Crystal record: Mo6IrPt (Pm-3)

The starting structure is that of Mo3Pt (Pm-3n), with 1/2 of the Pt replaced by Ir in one ordered arrangement.

We optimised the atoms and lattice with plane-wave PBE in Quantum ESPRESSO, keeping the symmetry. For comparison we relaxed it with the machine-learned potential PET-OMat-S.

Computing times, on virtual CPUs of a shared server
Method | k-points | One run
PBE (Quantum ESPRESSO) | 8×8×8 | 1.8 min on 8 CPUs
r2SCAN (VASP) | 8×8×8 | not given
PET-OMat-S | n/a | under 1 s on 1 CPU
One run is the wall time to compute the 8-atom cell from scratch, at fixed geometry with those k-points, plus any analysis of its bands, orbitals and charges, which differs between methods.

The density of states is a broadened average over interpolated bands, and can be 20% or more from the value at the Fermi level itself.

The crystal is cubic (Pm-3). Its primitive cell in fractional coordinates:
a, b, c = 5, 5, 5 Å; α, β, γ = 90°, 90°, 90°
Mo 0.2514 0 0.5
Mo 0.7486 0 0.5
Mo 0 0.5 0.2514
Mo 0 0.5 0.7486
Mo 0.5 0.7486 0
Mo 0.5 0.2514 0
Ir 0.5 0.5 0.5
Pt 0 0 0

At 0 K, PET-OMat-S finds no imaginary vibration in a supercell of 64 atoms.

Property | PBE | PET-OMat-S
Formation energy (eV/atom) | −0.096 | −0.117
Volume per atom (Å³) | 15.63 | 15.55
Bulk modulus (GPa) | n/a | 257
Density of states at E_F (states/eV per atom) | 1.42 | n/a

It has no band gap in PBE, and the states at the Fermi level are mainly Mo d.